Relaxed structures: Li2ZrO3

In Li2ZrO3, a fraction x of the Zr atoms was replaced by Pb. Every composition used one cell of 12 atoms with 2 of these sites, and the atoms and the lattice relaxed.

Li2ZrO3 (C2/c), relaxed in AM05 (VASP):
{"group": "C2/c", "cell": {"a": 5.372, "b": 9.026, "c": 5.387, "beta": 112.07}, "sites": [["Li", "4e", 0, 0.2577, 0.75], ["Li", "4e", 0, 0.4241, 0.25], ["O", "4d", 0.25, 0.25, 0.5], ["O", "8f", 0.2299, 0.0755, 0.0125], ["Zr", "4e", 0, 0.0909, 0.25]]}

Li4ZrPbO6 (C2), relaxed in AM05 (VASP):
{"group": "C2", "cell": {"a": 5.424, "b": 9.149, "c": 5.417, "beta": 111.47}, "sites": [["Li", "2a", 0, 0.2591, 0], ["Li", "2a", 0, 0.5738, 0], ["Li", "2b", 0, 0.4261, 0.5], ["Li", "2b", 0, 0.7443, 0.5], ["O", "4c", 0.2361, 0.9228, 0.7534], ["O", "4c", 0.2386, 0.0789, 0.2702], ["O", "4c", 0.2449, 0.2451, 0.7452], ["Pb", "2a", 0, 0.9095, 0], ["Zr", "2b", 0, 0.0936, 0.5]]}

Li2PbO3 (C2/c), relaxed in PBE (Quantum ESPRESSO):
{"group": "C2/c", "cell": {"a": 5.497, "b": 9.379, "c": 5.552, "beta": 111.12}, "sites": [["Li", "4e", 0, 0.2579, 0.75], ["Li", "4e", 0, 0.4186, 0.25], ["O", "4d", 0.25, 0.25, 0.5], ["O", "8f", 0.2424, 0.0795, 0.0132], ["Pb", "4e", 0, 0.0887, 0.25]]}

Li2PbO3 (C2/c), relaxed in AM05 (VASP):
{"group": "C2/c", "cell": {"a": 5.431, "b": 9.306, "c": 5.487, "beta": 110.79}, "sites": [["Li", "4e", 0, 0.2566, 0.25], ["Li", "4e", 0, 0.4184, 0.75], ["O", "4c", 0.25, 0.25, 0], ["O", "8f", 0.2422, 0.0796, 0.5109], ["Pb", "4e", 0, 0.0889, 0.75]]}
